Trigonal BaPbTe2 from first principles

BaPbTe2 was derived from BaSrTe2 (R3m) by replacing Sr by Pb.

Structure relaxed by r2SCAN in the program VASP. Also run on that structure: the hybrid HSE06 (VASP).

Computing times, on virtual CPUs of a shared Intel Xeon server
Method | k-points | One run
r2SCAN (VASP) | 7×7×7 | not given
GLLB-SC (GPAW) | 7×7×7 | 1.8 min on 2 CPUs
B3LYP (VASP) | 4×4×4 | not given
HSE06 (VASP) | 4×4×4 | not given
One run is the wall time to compute the 4-atom cell from scratch, at fixed geometry with those k-points, plus any analysis of its bands, orbitals and charges, which differs between methods.

Spin-orbit coupling is left out of the gap, though the crystal holds Pb and Te. A mobility here is the drift mobility that phonons alone allow, with no impurities, defects or alloy disorder; a Hall mobility can be 0.6 to 2 times that. It is from the Boltzmann equation at the r2SCAN geometry, with bands fitted to a separate HSE06 run and spin–orbit coupling added. The phonons and couplings are PBEsol's, as the program for them takes no meta-GGA. The phonons are adjusted to match the speeds of sound and zone-centre vibrations of r2SCAN (VASP), and PBEsol's permittivity is lowered by a rule tuned to measured ones. In tests with r2SCAN the mobility was 0.7 to 1.2 times the highest measured one for the purest crystals (Si, Ge, GaAs and InP). Across 33 crystals this ratio was typically 1.3, as it was with PBEsol, and between 0.8 and 5 in four cases out of five. A change of under about 10% can be numerical.

data_BaPbTe2
_symmetry_space_group_name_H-M 'R3m'
_symmetry_Int_Tables_number 160
_cell_length_a 4.723
_cell_length_b 4.723
_cell_length_c 24.486
_cell_angle_alpha 90
_cell_angle_beta 90
_cell_angle_gamma 120
loop_
_atom_site_label
_atom_site_fract_x
_atom_site_fract_y
_atom_site_fract_z
Pb1 0 0 0.8312
Te1 0 0 0.422
Te2 0 0 0.2419
Ba1 0 0 0.9996

Property | r2SCAN | HSE06
Band gap (eV) | 1.75 | 1.94
Formation energy (eV/atom) | −1.236 | n/a
Volume per atom (Å³) | 39.42 | n/a
Electron mobility at 300 K (mean over directions), in cm²/(V s) | 91.8 | n/a

In r2SCAN the gap is direct; the valence edge is mainly Te p and Pb s; the conduction edge is mainly Pb p and Te s. GLLB-SC in the program GPAW disagrees on the band gap, giving 2.53 eV. LDA in the program GPAW disagrees on the band gap, giving 1.21 eV.

At 0 K, r2SCAN finds no imaginary vibration at the zone centre.